Crystal record: HfAl4NbC6 (C2/m)

HfAl4NbC6 was built from Hf5NbC6 (C2/m; itself made from HfC by substitution) by replacing 80% of the Hf by Al in an ordered pattern.

Method
We optimised the atoms and lattice with plane-wave PBE in VASP, keeping the symmetry. For comparison we relaxed it with the machine-learned potential MACE-MPA-0.

Computing times, on virtual CPUs of a shared server
Method | k-points | One run
PBE (VASP) | 7×7×6 | 4.3 min on 1 CPU
r2SCAN (VASP) | 7×7×6 | 8.2 min on 2 CPUs
MACE-MPA-0 | n/a | under 1 s on 1 CPU
One run is the wall time to compute the 12-atom cell from scratch, at fixed geometry with those k-points, plus any analysis of its bands, orbitals and charges, which differs between methods.

The density of states is a broadened average over interpolated bands, and can be 20% or more from the value at the Fermi level itself. The formation energy's elemental references include diamond-cubic C.

Structure
The crystal is monoclinic (C2/m). Its primitive cell in extended XYZ format, in Å:
12
Lattice="2.7377 -4.5322 -0.0181 2.7377 4.5322 -0.0181 -1.861 0 5.151" pbc="T T T"
C 0.931 -1.56 1.302
C 2.684 -1.56 3.813
C 0.931 1.56 1.302
C 2.684 1.56 3.813
C 3.62 0 1.28
C -0.006 0 3.834
Nb 1.807 0 2.557
Al 2.738 -1.488 -0.018
Al 1.807 3.041 2.557
Al 2.738 1.488 -0.018
Al 1.807 -3.041 2.557
Hf 0 0 0

Properties
Property | Method and value
Formation energy (eV/atom) | PBE gives 0.112, MACE-MPA-0 gives 0.065
Volume per atom (Å³) | PBE gives 10.63, MACE-MPA-0 gives 10.85
Bulk modulus (GPa) | MACE-MPA-0 gives 171
Density of states within 0.4 eV of E_F (states/eV per atom) | PBE gives 0.50

It has no band gap in PBE, and the states at the Fermi level are mainly C p.

Stability
At 0 K, MACE-MPA-0 finds no imaginary vibration at the zone centre. In PBE it is unstable against its elements.